Relaxed structures: Hf5Zr2N7

The amount of O in Hf5Zr2N7 was varied, by putting it in place of one N atom (site 3 of 4) in cells of 28 and 14 atoms. In each cell the atoms and the lattice relaxed.

Hf5Zr2N7 (C2/m), relaxed in PBE (VASP):
{"group": "C2/m", "cell": {"a": 14.035, "b": 3.212, "c": 7.902, "beta": 111.98}, "sites": [["Hf", "2a", 0, 0, 0], ["Hf", "4i", 0.0698, 0.5, 0.7128], ["Hf", "4i", 0.2133, 0.5, 0.1435], ["N", "2c", 0, 0, 0.5], ["N", "4i", 0.0698, 0.5, 0.2084], ["N", "4i", 0.1431, 0, 0.9278], ["N", "4i", 0.2129, 0.5, 0.6522], ["Zr", "4i", 0.1451, 0, 0.4293]]}

Hf5Zr2N7 (C2/m), relaxed in r2SCAN (VASP):
{"group": "C2/m", "cell": {"a": 13.977, "b": 3.197, "c": 7.88, "beta": 112.04}, "sites": [["Hf", "2a", 0, 0, 0], ["Hf", "4i", 0.0692, 0.5, 0.7127], ["Hf", "4i", 0.2128, 0.5, 0.1438], ["N", "2c", 0, 0, 0.5], ["N", "4i", 0.0694, 0.5, 0.2075], ["N", "4i", 0.1434, 0, 0.9278], ["N", "4i", 0.212, 0.5, 0.6545], ["Zr", "4i", 0.1461, 0, 0.4295]]}

O substituting for N (site 3 of 4) in Hf5Zr2N7 (C2/m), 7.14% O, relaxed in PBE (VASP):
28
Lattice="0.0053 -6.4392 -0.0032 7.0261 -1.6156 -0.0025 4.0639 1.6101 7.3136" pbc="T T T"
Hf 7.032 -8.003 0.034
Hf 0.02 -3.274 0.031
N 4.837 -4.823 0.52
N 4.808 -1.624 0.518
Hf 2.603 -4.834 1.035
Hf 2.584 -1.608 1.054
N 7.398 -6.44 1.531
N 7.396 -3.229 1.488
Hf 5.176 -6.448 2.095
Hf 5.208 -3.218 2.104
N 2.995 -3.226 2.532
N 2.989 0.004 2.568
Zr 7.776 -4.828 3.142
Zr 7.786 -1.622 3.126
N 5.522 -4.845 3.662
N 5.549 -1.599 3.662
Zr 3.287 -4.772 4.14
Zr 3.303 -1.664 4.136
N 8.119 -6.451 4.757
N 8.1 -3.214 4.765
Hf 5.892 -3.224 5.209
Hf 5.985 -0.001 5.188
N 3.703 -3.223 5.789
O 3.702 0.003 5.807
Hf 8.528 -4.826 6.261
Hf 8.429 -1.621 6.282
N 6.28 -4.844 6.778
N 6.268 -1.601 6.779

O substituting for N (site 3 of 4) in Hf5Zr2N7 (C2/m), 14.3% O, relaxed in PBE (VASP):
14
Lattice="0 -3.2159 0 -7.0263 1.608 -0.0001 2.9584 0 -7.3313" pbc="T T T"
Hf -4.045 -1.608 -7.25
N 0.782 0 -6.82
Hf -1.453 0 -6.289
N -3.694 0 -5.819
Hf 1.113 -1.608 -5.218
N -1.09 -1.608 -4.777
Zr -3.327 -1.608 -4.186
N 1.45 0 -3.647
Zr -0.783 0 -3.225
N -2.959 0 -2.557
Hf -5.107 0 -2.131
O -0.368 -1.608 -1.502
Hf -2.667 -1.608 -1.028
N -4.849 -1.608 -0.536

O substituting for N (site 3 of 4) in Hf5Zr2N7 (C2/m), 14.3% O, relaxed in r2SCAN (VASP):
14
Lattice="0 -3.1995 0 -6.9978 1.5998 0.0023 2.9488 0 -7.3044" pbc="T T T"
Hf -4.033 -1.6 -7.22
N 0.789 0 -6.795
Hf -1.434 0 -6.266
N -3.674 0 -5.81
Hf 1.11 -1.6 -5.196
N -1.085 -1.6 -4.767
Zr -3.317 -1.6 -4.169
N 1.437 0 -3.626
Zr -0.781 0 -3.213
N -2.937 0 -2.537
Hf -5.073 0 -2.125
O -0.361 -1.6 -1.491
Hf -2.664 -1.6 -1.019
N -4.846 -1.6 -0.532
